Relaxed structures: W2S3Se

A uniaxial stress strained a sheet of W2S3Se along a shortest lattice vector. Positive strain is tensile. The atoms and the rest of the lattice relaxed, so that the only stress is the imposed one.

A sheet of W2S3Se, +0.5% uniaxial strain along a shortest lattice vector, relaxed in PBEsol (VASP):
6
Lattice="3.1931 0 0 0 5.4919 0 0 0 16.3041" pbc="T T F"
S 1.597 2.294 6.54
S 0 5.043 6.511
W 1.597 0.449 8.075
W 0 3.222 8.075
S 0 5.042 9.626
Se 1.597 2.294 9.797

A sheet of W2S3Se, +1% uniaxial strain along a shortest lattice vector, relaxed in PBEsol (VASP):
6
Lattice="3.209 0 0 0 5.4864 0 0 0 16.3041" pbc="T T F"
S 1.604 2.292 6.543
S 0 5.039 6.513
W 1.604 0.447 8.075
W 0 3.218 8.075
S 0 5.037 9.623
Se 1.604 2.293 9.795

A sheet of W2S3Se, +1.5% uniaxial strain along a shortest lattice vector, relaxed in PBEsol (VASP):
6
Lattice="3.2249 0 0 0 5.4806 0 0 0 16.3041" pbc="T T F"
S 1.612 2.291 6.545
S 0 5.035 6.515
W 1.612 0.445 8.075
W 0 3.213 8.075
S 0 5.033 9.621
Se 1.612 2.291 9.793

A sheet of W2S3Se, +1.5% uniaxial strain along a shortest lattice vector, other dimensions held, relaxed in PBEsol (VASP):
6
Lattice="3.2249 0 0 0 5.4977 0 0 0 16.3041" pbc="T T F"
S 1.612 2.297 6.547
S 0 5.05 6.517
W 1.612 0.447 8.075
W 0 3.224 8.075
S 0 5.048 9.62
Se 1.612 2.298 9.79
